Relaxed structures: Li2MnV3O8

Hydrostatic pressure was applied to Li2MnV3O8. The atoms and the lattice relaxed at each pressure.

Li2MnV3O8 (R3m), at 2 GPa, spin-polarized, relaxed in PBE (VASP):
{"group": "R3m", "cell": {"a": 5.771, "c": 14.71}, "sites": [["Li", "3a", 0, 0, 0.1193], ["Li", "3a", 0, 0, 0.5029], ["Mn", "3a", 0, 0, 0.874], ["O", "3a", 0, 0, 0.2525], ["O", "3a", 0, 0, 0.738], ["O", "9b", 0.0234, 0.5117, 0.2631], ["O", "9b", 0.1788, 0.3577, 0.0736], ["V", "9b", 0.0207, 0.5104, 0.0002]]}

Li2MnV3O8 (R3m), at 4 GPa, spin-polarized, relaxed in PBE (VASP):
{"group": "R3m", "cell": {"a": 5.749, "c": 14.619}, "sites": [["Li", "3a", 0, 0, 0.1196], ["Li", "3a", 0, 0, 0.5028], ["Mn", "3a", 0, 0, 0.8738], ["O", "3a", 0, 0, 0.2519], ["O", "3a", 0, 0, 0.738], ["O", "9b", 0.0233, 0.5116, 0.2627], ["O", "9b", 0.1785, 0.357, 0.0742], ["V", "9b", 0.0208, 0.5104, 0.0003]]}

Li2MnV3O8 (R3m), at 8 GPa, spin-polarized, relaxed in PBE (VASP):
{"group": "R3m", "cell": {"a": 5.709, "c": 14.453}, "sites": [["Li", "3a", 0, 0, 0.4974], ["Li", "3a", 0, 0, 0.8803], ["Mn", "3a", 0, 0, 0.1264], ["O", "3a", 0, 0, 0.262], ["O", "3a", 0, 0, 0.7489], ["O", "9b", 0.0224, 0.5112, 0.258], ["O", "9b", 0.1783, 0.3566, 0.0714], ["V", "9b", 0.1771, 0.3541, 0.333]]}
